Computed properties of RuWCN (P-6m2)

RuWCN was derived from RuMoCN (P-6m2; itself made from MoN by substitution) by replacing Mo by W.

Method
We optimised the atoms and lattice with plane-wave PBEsol in VASP, keeping the symmetry. For comparison we relaxed it with the machine-learned potential PET-OMat-S.

Computing times, on virtual CPUs of a shared server
Method | k-points | One run
PBEsol (VASP) | 14×14×3 | 1.8 min on 1 CPU
LAK (VASP) | 14×14×3 | 6.9 min on 1 CPU
PET-OMat-S | n/a | under 1 s on 1 CPU
One run is the wall time to compute the 8-atom cell from scratch, at fixed geometry with those k-points, plus any analysis of its bands, orbitals and charges, which differs between methods.

A machine-learned potential finds that this structure, once disturbed, distorts and gains at least 72 meV per atom. The density of states is a broadened average over interpolated bands, and can be 20% or more from the value at the Fermi level itself. The formation energy's elemental references include diamond-cubic C.

Properties
Property | PBEsol | PET-OMat-S
Formation energy (eV/atom) | 0.242 | 0.308
Volume per atom (Å³) | 10.01 | 10.29
Density of states at E_F (states/eV per atom) | 0.65 | n/a

It has no band gap in PBEsol, and the states at the Fermi level are mainly Ru d.

Stability
At 0 K, PET-OMat-S finds it unstable, with imaginary vibration at the zone centre (down to 169i cm⁻¹). In PBEsol it is unstable against its elements.

Structure
The crystal is hexagonal (P-6m2). Its primitive cell in JSON:
{"lattice_angstrom": [[2.8739, 0.0, 0.0], [-1.4369, 2.4888, 0.0], [0.0, 0.0, 11.1998]], "species": ["C", "C", "N", "N", "W", "W", "Ru", "Ru"], "fractional": [[0.0, 0.0, 0.1207], [0.0, 0.0, 0.8793], [0.3333, 0.6667, 0.3637], [0.3333, 0.6667, 0.6363], [0.6667, 0.3333, 0.2467], [0.6667, 0.3333, 0.7533], [0.6667, 0.3333, 0.0], [0.6667, 0.3333, 0.5]]}